Relaxed structures: BN

In BN, a fraction x of the B atoms was replaced by Al. Every composition used one cell of 12 atoms with 6 of these sites, and the atoms and the lattice relaxed.

BN (P-6m2), relaxed in optPBE-vdW (VASP):
{"group": "P-6m2", "cell": {"a": 2.517, "c": 6.732}, "sites": [["B", "1a", 0, 0, 0], ["B", "1f", "2/3", "1/3", 0.5], ["N", "1d", "1/3", "2/3", 0.5], ["N", "1e", "2/3", "1/3", 0]]}

AlB5N6 (P-62m), unstable to distortion according to a learned potential, relaxed in r2SCAN+rVV10 (our DFT code):
{"group": "P-62m", "cell": {"a": 4.515, "c": 6.45}, "sites": [["Al", "1a", 0, 0, 0], ["B", "2c", "1/3", "2/3", 0], ["B", "3g", 0, 0.3338, 0.5], ["N", "3f", 0, 0.3811, 0], ["N", "3g", 0, 0.6673, 0.5]]}

Al2BN3 (Amm2), unstable to distortion according to a learned potential, relaxed in r2SCAN+rVV10 (our DFT code):
{"group": "Amm2", "cell": {"a": 5.975, "b": 8.767, "c": 5.037}, "sites": [["Al", "4d", 0, 0.1646, 0.8082], ["Al", "4e", 0.5, 0.165, 0.1893], ["B", "2a", 0, 0, 0.3142], ["B", "2b", 0.5, 0, 0.6881], ["N", "2a", 0, 0, 0.6005], ["N", "2b", 0.5, 0, 0.9775], ["N", "4d", 0, 0.1459, 0.1665], ["N", "4e", 0.5, 0.1466, 0.5458]]}

Al2BN3 (Amm2), unstable to distortion according to a learned potential, relaxed in optPBE-vdW (VASP):
{"group": "Amm2", "cell": {"a": 6.231, "b": 8.826, "c": 5.076}, "sites": [["Al", "4d", 0, 0.1649, 0.8076], ["Al", "4e", 0.5, 0.1653, 0.1903], ["B", "2a", 0, 0, 0.3128], ["B", "2b", 0.5, 0, 0.6895], ["N", "2a", 0, 0, 0.5993], ["N", "2b", 0.5, 0, 0.9787], ["N", "4d", 0, 0.1456, 0.1654], ["N", "4e", 0.5, 0.1461, 0.5466]]}

Al5BN6 (P-62m), unstable to distortion according to a learned potential, relaxed in r2SCAN+rVV10 (our DFT code):
{"group": "P-62m", "cell": {"a": 5.237, "c": 5.96}, "sites": [["Al", "2d", "1/3", "2/3", 0.5], ["Al", "3f", 0, 0.6707, 0], ["B", "1b", 0, 0, 0.5], ["N", "1a", 0, 0, 0], ["N", "2c", "1/3", "2/3", 0], ["N", "3g", 0, 0.2893, 0.5]]}

AlN (P-6m2), relaxed in optPBE-vdW (VASP):
{"group": "P-6m2", "cell": {"a": 3.151, "c": 5.85}, "sites": [["Al", "1a", 0, 0, 0], ["Al", "1f", "2/3", "1/3", 0.5], ["N", "1d", "1/3", "2/3", 0.5], ["N", "1e", "2/3", "1/3", 0]]}
